Relaxed structures: PtPd

Biaxial strain was applied to PtPd in the (0001) plane. Positive strain is tensile. Indices refer to the conventional cell of the ordered crystal (R-3m). On the cubic axes of the simpler crystal in which Pd and Pt aren't told apart, (0001) is of the type {111}. The atoms and the rest of the lattice relaxed, so that the only stress is the imposed one.

PtPd (R-3m), relaxed in MS2 (VASP):
{"group": "R-3m", "cell": {"a": 2.746, "c": 13.488}, "sites": [["Pd", "3a", 0, 0, 0], ["Pt", "3b", 0, 0, 0.5]]}

PtPd (R-3m), -1% biaxial strain in the (0001) plane, relaxed in PBEsol (VASP):
{"group": "R-3m", "cell": {"a": 2.719, "c": 13.674}, "sites": [["Pd", "3a", 0, 0, 0], ["Pt", "3b", 0, 0, 0.5]]}

PtPd (R-3m), -1% biaxial strain in the (0001) plane, relaxed in MS2 (VASP):
{"group": "R-3m", "cell": {"a": 2.719, "c": 13.641}, "sites": [["Pd", "3a", 0, 0, 0], ["Pt", "3b", 0, 0, 0.5]]}

PtPd (R-3m), -1% biaxial strain in the (0001) plane, relaxed in PBE (CP2K):
{"group": "R-3m", "cell": {"a": 2.762, "c": 13.935}, "sites": [["Pd", "3a", 0, 0, 0], ["Pt", "3b", 0, 0, 0.5]]}

PtPd (R-3m), -2% biaxial strain in the (0001) plane, relaxed in PBEsol (VASP):
{"group": "R-3m", "cell": {"a": 2.692, "c": 13.825}, "sites": [["Pd", "3a", 0, 0, 0], ["Pt", "3b", 0, 0, 0.5]]}

PtPd (R-3m), -2% biaxial strain in the (0001) plane, relaxed in MS2 (VASP):
{"group": "R-3m", "cell": {"a": 2.691, "c": 13.802}, "sites": [["Pd", "3a", 0, 0, 0], ["Pt", "3b", 0, 0, 0.5]]}

PtPd (R-3m), -2% biaxial strain in the (0001) plane, relaxed in PBE (CP2K):
{"group": "R-3m", "cell": {"a": 2.734, "c": 14.077}, "sites": [["Pd", "3a", 0, 0, 0], ["Pt", "3b", 0, 0, 0.5]]}

PtPd (R-3m), -3% biaxial strain in the (0001) plane, relaxed in PBEsol (VASP):
{"group": "R-3m", "cell": {"a": 2.664, "c": 13.972}, "sites": [["Pd", "3a", 0, 0, 0], ["Pt", "3b", 0, 0, 0.5]]}

PtPd (R-3m), -3% biaxial strain in the (0001) plane, relaxed in PBE (ABINIT):
{"group": "R-3m", "cell": {"a": 2.703, "c": 14.214}, "sites": [["Pd", "3a", 0, 0, 0], ["Pt", "3b", 0, 0, 0.5]]}

PtPd (R-3m), -3% biaxial strain in the (0001) plane, relaxed in MS2 (VASP):
{"group": "R-3m", "cell": {"a": 2.664, "c": 13.957}, "sites": [["Pd", "3a", 0, 0, 0], ["Pt", "3b", 0, 0, 0.5]]}

PtPd (R-3m), -3% biaxial strain in the (0001) plane, other dimensions held, relaxed in PBEsol (VASP):
{"group": "R-3m", "cell": {"a": 2.664, "c": 13.527}, "sites": [["Pd", "3a", 0, 0, 0], ["Pt", "3b", 0, 0, 0.5]]}

PtPd (R-3m), -3% biaxial strain in the (0001) plane, other dimensions held, relaxed in MS2 (VASP):
{"group": "R-3m", "cell": {"a": 2.664, "c": 13.488}, "sites": [["Pd", "3a", 0, 0, 0], ["Pt", "3b", 0, 0, 0.5]]}

PtPd (R-3m), -3% biaxial strain in the (0001) plane, other dimensions held, relaxed in PBE (CP2K):
{"group": "R-3m", "cell": {"a": 2.706, "c": 13.795}, "sites": [["Pd", "3a", 0, 0, 0], ["Pt", "3b", 0, 0, 0.5]]}
